NiGeO2 (P1)

The starting structure is a calculated one from the Alexandria database (agm003125292).

Structure relaxed by PBEsol in the program VASP. Also run on that structure: the hybrid HSE06 (VASP). Relaxed separately: the machine-learned potential PET-OMat-S and r2SCAN (GPAW).

Computing times, on virtual CPUs of a shared Intel Xeon server
Method | k-points | One run
PBEsol (VASP) | 7×7×6 | not given
r2SCAN (GPAW) | 7×7×6 | 11 min on 8 CPUs
SOGGA11-X (VASP) | 4×4×3 | not given
HSE06 (VASP) | 4×4×3 | not given
PET-OMat-S | n/a | under 1 s on 1 CPU
One run is the wall time to compute the 8-atom cell from scratch, at fixed geometry with those k-points, plus any analysis of its bands, orbitals and charges, which differs between methods.

The properties listed below are for a state with no moment on Ni.

The crystal is triclinic, P1 (No. 1), with a = 4.274 Å, b = 4.817 Å, c = 5.234 Å, α = 68.0°, β = 85.6°, γ = 65.9°. Its sites are O (0.401, 0.774, 0.313), (0.310, 0.808, 0.776), (0.689, 0.233, 0.189), (0.979, 0.441, 0.784); Ni (0.911, 0.042, 0.937), (0.465, 0.055, 0.463); Ge (0.381, 0.444, 0.639), (0.700, 0.644, 0.044). Ni has 1 Ge at 2.28 to 2.31 and 3 O at 1.80 to 1.95 Å.

At 0 K, PET-OMat-S finds no imaginary vibration in a supercell of 64 atoms.

Property | Method and value
Band gap (eV) | PBEsol gives 0.06, HSE06 gives 1.67, r2SCAN gives 0.41
Formation energy (eV/atom) | PBEsol gives −1.024, r2SCAN gives −1.042
Volume per atom (Å³) | PBEsol gives 11.35, PET-OMat-S gives 12.80, r2SCAN gives 11.67
Bulk modulus (GPa) | PET-OMat-S gives 74

TASK in the program GPAW has no result, as it didn't converge within the allowed steps.